Crystal record: NaFeS3 (R-3)

NaFeS3 was modelled from LiFeO3 (R-3) by replacing Li by Na, then replacing O by S.

The geometry is from PBEsol (our DFT code, 420 eV cutoff) under symmetry constraints. Values from r2SCAN (our DFT code), the hybrid r2SCANh (our DFT code) and the hybrid HSE06 (our DFT code) follow a separate relaxation.

Computing times, on virtual CPUs of a shared AMD EPYC server
Method | k-points | One run
PBEsol (our DFT code) | 5×5×5 | 19 s on 1 CPU
r2SCAN (our DFT code) | 5×5×5 | 18 s on 1 CPU
LMBJ (VASP) | 5×5×5 | not given
r2SCANh (our DFT code) | 3×3×3 | 48 s on 1 CPU
HSE06 (our DFT code) | 3×3×3 | 39 s on 1 CPU
HSE06 (VASP) | 3×3×3 | not given
PBEsol+DMFT (w2dynamics) | 8×8×8 | not given
One run is the wall time to compute the 10-atom cell from scratch, at fixed geometry with those k-points, plus any analysis of its bands, orbitals and charges, which differs between methods. Semilocal runs correct the energies, forces and stresses of r2SCANh (our DFT code), HSE06 (our DFT code) and HSE06 (VASP) for a coarse k-mesh, and a single run's time leaves them out. DMFT's k-points and times are for primitive cells, which can have fewer atoms, and one run covers its bands and all the iterations of its loop.

The properties listed below are for a state with no moment on Fe. The formation energy's elemental references include the S8 molecule. r2SCANh is a global hybrid on r2SCAN.

Property | Method and value
Formation energy (eV/atom) | PBEsol gives −0.527, r2SCAN gives −0.450, HSE06 gives −0.166
Volume per atom (Å³) | PBEsol gives 18.57, r2SCAN gives 19.11, r2SCANh gives 18.97, HSE06 gives 19.05
Bulk modulus (GPa) | PBEsol gives 40, r2SCAN gives 44
Shear modulus (GPa) | PBEsol gives 10, r2SCAN gives 12
Debye temperature from elasticity (K) | PBEsol gives 231, r2SCAN gives 247
Highest TO phonon at Γ (cm⁻¹) | PBEsol gives 437, r2SCAN gives 423

It has no band gap in PBEsol. Dynamical mean-field theory (PBEsol+DMFT in w2dynamics; U = 7.2 eV and J = 0.82 eV on Fe d; a static U of 3 eV on S p) describes the paramagnet at 600 K. Such results depend on U and J, and some true Mott insulators stay metals. The paramagnet is a semimetal, or has a gap too narrow to survive at this temperature. It has no large unscreened d moment.

At 0 K, PBEsol finds no imaginary vibration at the zone centre.

The crystal is trigonal (R-3). Its primitive cell in POSCAR format:
NaFeS3
1.0
2.964 1.7112 6.1026
-2.964 1.7112 6.1026
0 -3.4225 6.1026
Na S Fe
2 6 2
Direct
0.8811 0.8811 0.8811
0.1189 0.1189 0.1189
0.5464 0.6084 0.0685
0.4536 0.3916 0.9315
0.6084 0.0685 0.5464
0.3916 0.9315 0.4536
0.0685 0.5464 0.6084
0.9315 0.4536 0.3916
0.6639 0.6639 0.6639
0.3361 0.3361 0.3361

Fe has 6 S at 2.19 to 2.20 Å.